Relaxed structures: WPd2

The amount of Mo in WPd2 was varied, by putting it in place of one W atom in cells of 27 and 15 atoms. In each cell the atoms and the lattice relaxed.

WPd2 (I4/mmm), relaxed in r2SCAN (VASP):
{"group": "I4/mmm", "cell": {"a": 2.755, "c": 11.94}, "sites": [["Pd", "4e", 0, 0, 0.3376], ["W", "2a", 0, 0, 0]]}

WPd2 (I4/mmm), relaxed in PBEsol (VASP):
{"group": "I4/mmm", "cell": {"a": 2.742, "c": 11.795}, "sites": [["Pd", "4e", 0, 0, 0.3373], ["W", "2a", 0, 0, 0]]}

Mo substituting for W in WPd2 (I4/mmm), 11.1% Mo, relaxed in r2SCAN (VASP):
{"group": "I4/mmm", "cell": {"a": 8.258, "c": 11.945}, "sites": [["Mo", "2a", 0, 0, 0], ["Pd", "4e", 0, 0, 0.3376], ["Pd", "16m", 0.1669, 0.1669, 0.1623], ["Pd", "16n", 0, 0.3334, 0.338], ["W", "8h", 0.1668, 0.1668, 0.5], ["W", "8i", 0, 0.3328, 0]]}

Mo substituting for W in WPd2 (I4/mmm), 11.1% Mo, relaxed in PBEsol (VASP):
{"group": "I4/mmm", "cell": {"a": 8.208, "c": 11.822}, "sites": [["Mo", "2a", 0, 0, 0], ["Pd", "4e", 0, 0, 0.3372], ["Pd", "16m", 0.1669, 0.1669, 0.1627], ["Pd", "16n", 0, 0.3335, 0.3376], ["W", "8h", 0.1667, 0.1667, 0.5], ["W", "8i", 0, 0.3326, 0]]}

Mo substituting for W in WPd2 (I4/mmm), 20% Mo, relaxed in r2SCAN (VASP):
{"group": "I4/m", "cell": {"a": 6.16, "c": 11.924}, "sites": [["Mo", "2a", 0, 0, 0], ["Pd", "4e", 0, 0, 0.3378], ["Pd", "16i", 0.1002, 0.3003, 0.1623], ["W", "8h", 0.1003, 0.3005, 0.5]]}

Mo substituting for W in WPd2 (I4/mmm), 20% Mo, relaxed in PBEsol (VASP):
{"group": "I4/m", "cell": {"a": 6.125, "c": 11.789}, "sites": [["Mo", "2a", 0, 0, 0], ["Pd", "4e", 0, 0, 0.3375], ["Pd", "16i", 0.1001, 0.3002, 0.1626], ["W", "8h", 0.1007, 0.3006, 0.5]]}
